Computed properties of IrNi3 (Imm2)

IrNi3 was modelled from IrCo3 (Imm2) by replacing Co by Ni.

How was it computed?
r2SCAN: meta-GGA DFT (our DFT code), gave the structure
HSE06: hybrid DFT (our DFT code), at the r2SCAN geometry
PBEsol: plane-wave DFT (our DFT code), relaxed for itself
SevenNet-0: machine-learned potential, relaxed for itself

Computing times, on virtual CPUs of a shared AMD EPYC server
Method | k-points | One run
r2SCAN (our DFT code) | 15×15×15 | 2.5 min on 2 CPUs
r2SCAN (GPAW) | 15×15×15 | not given
PBEsol (our DFT code) | 15×15×15 | 74 s on 2 CPUs
HSE06 (our DFT code) | 14×14×14 | 2.2 min on 16 CPUs
HSE12s (our DFT code) | 14×14×14 | 2.9 min on 16 CPUs
SevenNet-0 | n/a | under 1 s on 1 CPU
PBEsol+DMFT (w2dynamics) | 14×14×14 | not given
One run is the wall time to compute the 4-atom cell from scratch, at fixed geometry with those k-points, plus any analysis of its bands, orbitals and charges, which differs between methods. DMFT's k-points and times are for primitive cells, which can have fewer atoms, and one run covers its bands and all the iterations of its loop.

r2SCAN tends to overstate a metal's moments. HSE06 tends to make a metal's bands too wide and its moments too large, so a GGA is often nearer to measurement. The density of states is a broadened average over interpolated bands, and can be 20% or more from the value at the Fermi level itself. Bulk IrNi3 (IrNi3) was computed with parallel spins. At its relaxed geometry under PBEsol, the lower of two antiparallel starts ends within 15 meV per magnetic atom, so the true order is left open.

Where are the atoms?
The crystal is orthorhombic (Imm2). Its primitive cell in fractional coordinates:
a, b, c = 2.588, 4.37, 4.838 Å; α, β, γ = 63.15°, 105.51°, 90°
Ni 0 0.9984 0
Ni 0.2517 0.0873 0.5034
Ni 0.7483 0.5907 0.4966
Ir 0.5 0.4957 0

What is known of its stability?
At 0 K, SevenNet-0 finds no imaginary vibration in a supercell of 64 atoms. In r2SCAN it is unstable against its elements.

What does the calculation predict?
Property | r2SCAN | HSE06 | PBEsol | SevenNet-0
Formation energy (eV/atom) | 0.039 | n/a | 0.037 | 0.015
Spin moment per atom (μB) | 0.64 | 0.62 | 0.54 | n/a
Volume per atom (Å³) | 11.64 | n/a | 11.50 | 11.91
Bulk modulus (GPa) | n/a | n/a | n/a | 239
Density of states within 0.4 eV of E_F (states/eV per atom) | 1.29 | 0.47 | 1.60 | n/a

It has no band gap in r2SCAN, and the states at the Fermi level are mainly Ni d. It has none in HSE06 or HSE12s either. Dynamical mean-field theory (PBEsol+DMFT in w2dynamics; U = 8.5 eV and J = 0.93 eV on Ni d) describes the paramagnet at 600 K. Such results depend on U and J. The paramagnet is a Fermi liquid. It has a mass enhancement of 1.7 and no large unscreened d moment.